Relaxed structures: CdMnSSe

Films of CdMnSSe with (11-20) faces were cut to different thicknesses. Each has the bulk's composition, and bare surfaces. The in-plane lattice was held at the bulk's, and all atoms relaxed.

CdMnSSe (R3m), spin-polarized, not the ground state, relaxed in PBEsol (GPAW):
{"group": "R3m", "cell": {"a": 3.79, "c": 18.714}, "sites": [["Cd", "3a", 0, 0, 0.0034], ["Mn", "3a", 0, 0, 0.4956], ["S", "3a", 0, 0, 0.7564], ["Se", "3a", 0, 0, 0.2446]]}

The (11-20) surface of CdMnSSe (R3m), 3.8 Å film, spin-polarized, not the ground state, relaxed in PBEsol (GPAW):
8
Lattice="6.6108 0.0007 0 -2.174 6.1948 0 0 0 14.8977" pbc="T T F"
S 1.709 1.044 6.131
Se 3.192 4.672 6.123
Cd 6.165 0.78 7.191
Mn 1.114 5.896 7.301
Mn 2.201 2.799 7.596
Cd 5.078 3.877 7.707
Se 4.279 1.574 8.775
S 0.622 4.141 8.767

The (11-20) surface of CdMnSSe (R3m), 5.7 Å film, spin-polarized, not the ground state, relaxed in PBEsol (GPAW):
12
Lattice="6.6108 0.0007 0 -2.174 6.1948 0 0 0 16.7954" pbc="T T F"
Cd -0.981 3.132 6.368
Se 3.049 4.602 6.598
S 1.371 1.59 6.716
Mn 1.007 6.186 6.855
Se 4.319 1.725 8.398
Mn 2.186 3.07 8.398
S 0.201 4.474 8.398
Cd -2.154 6.176 8.398
Mn 1.007 6.186 9.941
S 1.371 1.59 10.079
Se 3.049 4.602 10.197
Cd -0.981 3.132 10.428

The (11-20) surface of CdMnSSe (R3m), 7.6 Å film, spin-polarized, not the ground state, relaxed in PBEsol (GPAW):
16
Lattice="6.6108 0.0007 0 -2.174 6.1948 0 0 0 18.6931" pbc="T T F"
Se 3.16 4.625 6.295
S 1.306 1.522 6.496
Cd -1.079 3.159 6.74
Mn 3.221 0.012 6.908
Cd -2.154 6.173 8.035
Mn 2.16 3.098 8.096
S 0.17 4.616 8.449
Se 4.351 1.577 8.52
S 1.257 1.519 10.244
Se 3.264 4.675 10.173
Mn 3.247 0 10.597
Cd -1.067 3.075 10.659
Mn 2.134 3.11 11.785
Cd 0.008 0.062 11.954
S 0.219 4.619 12.197
Se 4.247 1.527 12.398
